Computed properties of TaNbSb2 (P1)

TaNbSb2 was derived from TaNbP2 (Imm2; itself made from NbP by substitution) by replacing P by Sb, then rearranging the Nb and Ta atoms into a pattern of space group P1.

PBEsol: plane-wave DFT (VASP), gave the structure
PET-OMAD-S: machine-learned potential, relaxed for itself

Computing times, on virtual CPUs of a shared server
Method | k-points | One run
PBEsol (VASP) | 4×4×3 | 5.7 min on 2 CPUs
MS2 (VASP) | 4×4×3 | 4.8 min on 8 CPUs
HSEsol (VASP) | 2×2×2 | 6.1 min on 8 CPUs
PET-OMAD-S | n/a | under 1 s on 1 CPU
One run is the wall time to compute the 16-atom cell from scratch, at fixed geometry with those k-points, plus any analysis of its bands, orbitals and charges, which differs between methods.

Method | Formation energy (eV/atom) | Volume per atom (Å³) | Bulk modulus (GPa)
PBEsol | −0.111 | 20.68 | n/a
PET-OMAD-S | −0.126 | 20.72 | 140

It has no band gap in PBEsol.

At 0 K, PET-OMAD-S finds no imaginary vibration in a supercell of 32 atoms.

The crystal is triclinic (P1). Its primitive cell in fractional coordinates:
a, b, c = 6.597, 7.376, 8.275 Å; α, β, γ = 116.45°, 112.1°, 73.76°
Sb 0.1624 0.4799 0.0407
Sb 0.1619 0.7298 0.5412
Sb 0.1617 0.9797 0.0404
Sb 0.1621 0.2299 0.5399
Sb 0.6621 0.2912 0.9155
Sb 0.6618 0.542 0.4154
Sb 0.6623 0.7931 0.9155
Sb 0.6626 0.0423 0.4156
Nb 0.0022 0.3755 0.2507
Nb 0.0023 0.6239 0.7502
Nb 0.503 0.1872 0.126
Nb 0.5027 0.9366 0.6249
Ta 0.0035 0.874 0.2508
Ta 0.0033 0.1257 0.7513
Ta 0.5049 0.4372 0.6269
Ta 0.5046 0.6867 0.1257

Ta has 6 Sb at 2.77 to 2.79 Å; Nb has 6 Sb at 2.77 to 2.79 Å.